Relaxed structures: InB3N4

In InB3N4, every In atom was replaced by Sc or Sb. Each began in the structure of InB3N4, and the atoms and the lattice relaxed within its symmetry.

InB3N4 (Cm), relaxed in PBEsol (VASP):
{"group": "Cm", "cell": {"a": 9.461, "b": 2.652, "c": 5.671, "beta": 104.33}, "sites": [["B", "2a", 0.0386, 0, 0.9786], ["B", "2a", 0.2421, 0.5, 0.2652], ["B", "2a", 0.4875, 0, 0.4047], ["In", "2a", 0.2526, 0, 0.7469], ["N", "2a", 0.1511, 0.5, 0.4667], ["N", "2a", 0.1935, 0, 0.1109], ["N", "2a", 0.4099, 0.5, 0.3715], ["N", "2a", 0.4747, 0, 0.9054]]}

ScB3N4 (Cm), unstable to distortion according to a learned potential, relaxed in r2SCAN (VASP):
{"group": "Cm", "cell": {"a": 9.124, "b": 2.642, "c": 5.907, "beta": 105.68}, "sites": [["B", "2a", 0.0333, 0, 0.979], ["B", "2a", 0.2452, 0.5, 0.2667], ["B", "2a", 0.4968, 0, 0.4038], ["N", "2a", 0.1659, 0.5, 0.4846], ["N", "2a", 0.1897, 0, 0.1232], ["N", "2a", 0.4193, 0.5, 0.3622], ["N", "2a", 0.4686, 0, 0.8823], ["Sc", "2a", 0.2312, 0, 0.7482]]}

ScB3N4 (Cm), unstable to distortion according to a learned potential, relaxed in PBEsol (VASP):
{"group": "Cm", "cell": {"a": 9.087, "b": 2.641, "c": 5.859, "beta": 105.39}, "sites": [["B", "2a", 0.0322, 0, 0.9799], ["B", "2a", 0.2453, 0.5, 0.2665], ["B", "2a", 0.4974, 0, 0.4043], ["N", "2a", 0.167, 0.5, 0.4848], ["N", "2a", 0.1898, 0, 0.1231], ["N", "2a", 0.4199, 0.5, 0.3609], ["N", "2a", 0.4679, 0, 0.8814], ["Sc", "2a", 0.2305, 0, 0.7492]]}

SbB3N4 (Cm), relaxed in r2SCAN (VASP):
{"group": "Cm", "cell": {"a": 9.385, "b": 2.635, "c": 7.0, "beta": 113.41}, "sites": [["B", "2a", 0.2585, 0, 0.7249], ["B", "2a", 0.4642, 0.5, 0.0187], ["B", "2a", 0.4995, 0, 0.6117], ["N", "2a", 0.0349, 0.5, 0.1105], ["N", "2a", 0.0773, 0, 0.6352], ["N", "2a", 0.3218, 0.5, 0.8427], ["N", "2a", 0.3236, 0, 0.5337], ["Sb", "2a", 0.2701, 0.5, 0.2728]]}

SbB3N4 (Cm), relaxed in PBEsol (VASP):
{"group": "Cm", "cell": {"a": 9.36, "b": 2.62, "c": 6.882, "beta": 112.38}, "sites": [["B", "2a", 0.2563, 0, 0.7264], ["B", "2a", 0.4659, 0.5, 0.0165], ["B", "2a", 0.4983, 0, 0.615], ["N", "2a", 0.0376, 0.5, 0.1033], ["N", "2a", 0.0763, 0, 0.6378], ["N", "2a", 0.3184, 0.5, 0.8486], ["N", "2a", 0.3241, 0, 0.5412], ["Sb", "2a", 0.273, 0.5, 0.2611]]}
